Relaxed structures: HgSe

In HgSe, a fraction x of the Se atoms was replaced by S. Every composition used one cell of 8 atoms with 4 of these sites, and the atoms and the lattice relaxed.

HgSe (Cmc21), relaxed in PBEsol (our DFT code):
{"group": "Cmc2_1", "cell": {"a": 4.341, "b": 7.505, "c": 7.088}, "sites": [["Hg", "4a", 0, 0.3336, 0.5], ["Se", "4a", 0, 0.3329, 0.124]]}

HgSe (Cmc21), relaxed in SOGGA (VASP):
{"group": "Cmc2_1", "cell": {"a": 4.332, "b": 7.489, "c": 7.067}, "sites": [["Hg", "4a", 0, 0.3335, 0.5], ["Se", "4a", 0, 0.3329, 0.124]]}

HgSe (Cmc21), relaxed in LDA (CP2K):
{"group": "Cmc2_1", "cell": {"a": 4.302, "b": 7.438, "c": 7.038}, "sites": [["Hg", "4a", 0, 0.3334, 0.4995], ["Se", "4a", 0, 0.333, 0.1245]]}

Hg2SeS (Cm), relaxed in PBEsol (our DFT code):
{"group": "Cm", "cell": {"a": 15.684, "b": 4.247, "c": 7.354, "beta": 117.87}, "sites": [["Hg", "2a", 0.0012, 0.5, 0.1632], ["Hg", "2a", 0.2431, 0.5, 0.0649], ["Hg", "2a", 0.2566, 0, 0.6007], ["Hg", "2a", 0.4989, 0.5, 0.6708], ["S", "2a", 0.1849, 0, 0.8493], ["S", "2a", 0.4411, 0, 0.7754], ["Se", "2a", 0.1915, 0.5, 0.3597], ["Se", "2a", 0.4348, 0.5, 0.2681]]}

Hg2SeS (Cm), relaxed in SOGGA (VASP):
{"group": "Cm", "cell": {"a": 15.641, "b": 4.238, "c": 7.337, "beta": 117.89}, "sites": [["Hg", "2a", 0.0015, 0.5, 0.1637], ["Hg", "2a", 0.2429, 0.5, 0.0641], ["Hg", "2a", 0.2567, 0, 0.6012], ["Hg", "2a", 0.4984, 0.5, 0.6703], ["S", "2a", 0.1847, 0, 0.849], ["S", "2a", 0.4413, 0, 0.7758], ["Se", "2a", 0.1918, 0.5, 0.3601], ["Se", "2a", 0.4347, 0.5, 0.2678]]}

Hg2SeS (Cm), relaxed in LDA (CP2K):
{"group": "Cm", "cell": {"a": 15.569, "b": 4.211, "c": 7.285, "beta": 117.79}, "sites": [["Hg", "2a", 0.0006, 0, 0.3294], ["Hg", "2a", 0.2428, 0.5, 0.3993], ["Hg", "2a", 0.257, 0, 0.9345], ["Hg", "2a", 0.499, 0, 0.8366], ["S", "2a", 0.0587, 0.5, 0.2249], ["S", "2a", 0.3151, 0.5, 0.1508], ["Se", "2a", 0.0658, 0, 0.7324], ["Se", "2a", 0.309, 0, 0.64]]}

Hg4SeS3 (Cm), relaxed in PBEsol (our DFT code):
{"group": "Cm", "cell": {"a": 15.526, "b": 4.202, "c": 7.272, "beta": 117.91}, "sites": [["Hg", "2a", 0.0076, 0, 0.3486], ["Hg", "2a", 0.2442, 0, 0.9146], ["Hg", "2a", 0.2501, 0.5, 0.413], ["Hg", "2a", 0.498, 0, 0.8238], ["S", "2a", 0.185, 0.5, 0.0189], ["S", "2a", 0.1924, 0, 0.525], ["S", "2a", 0.4374, 0.5, 0.6023], ["Se", "2a", 0.4372, 0, 0.1059]]}

Hg4SeS3 (Cm), relaxed in LDA (CP2K):
{"group": "Cm", "cell": {"a": 15.415, "b": 4.168, "c": 7.207, "beta": 117.85}, "sites": [["Hg", "2a", 0.0081, 0, 0.3481], ["Hg", "2a", 0.244, 0, 0.9146], ["Hg", "2a", 0.2508, 0.5, 0.4135], ["Hg", "2a", 0.4978, 0, 0.8244], ["S", "2a", 0.1845, 0.5, 0.0186], ["S", "2a", 0.1926, 0, 0.5249], ["S", "2a", 0.4376, 0.5, 0.6021], ["Se", "2a", 0.4366, 0, 0.1058]]}

HgS (Cmc21), relaxed in PBEsol (our DFT code):
{"group": "Cmc2_1", "cell": {"a": 4.16, "b": 7.198, "c": 6.778}, "sites": [["Hg", "4a", 0, 0.1665, 0.0003], ["S", "4a", 0, 0.1669, 0.6237]]}

HgS (Cmc21), relaxed in SOGGA (VASP):
{"group": "Cmc2_1", "cell": {"a": 4.151, "b": 7.183, "c": 6.758}, "sites": [["Hg", "4a", 0, 0.3336, 0.5004], ["S", "4a", 0, 0.333, 0.1236]]}

HgS (Cmc21), relaxed in r2SCAN (our DFT code):
{"group": "Cmc2_1", "cell": {"a": 4.196, "b": 7.263, "c": 6.842}, "sites": [["Hg", "4a", 0, 0.3336, 0.5002], ["S", "4a", 0, 0.333, 0.1238]]}

HgS (Cmc21), relaxed in LDA (CP2K):
{"group": "Cmc2_1", "cell": {"a": 4.126, "b": 7.138, "c": 6.736}, "sites": [["Hg", "4a", 0, 0.3335, 0.4999], ["S", "4a", 0, 0.333, 0.1241]]}
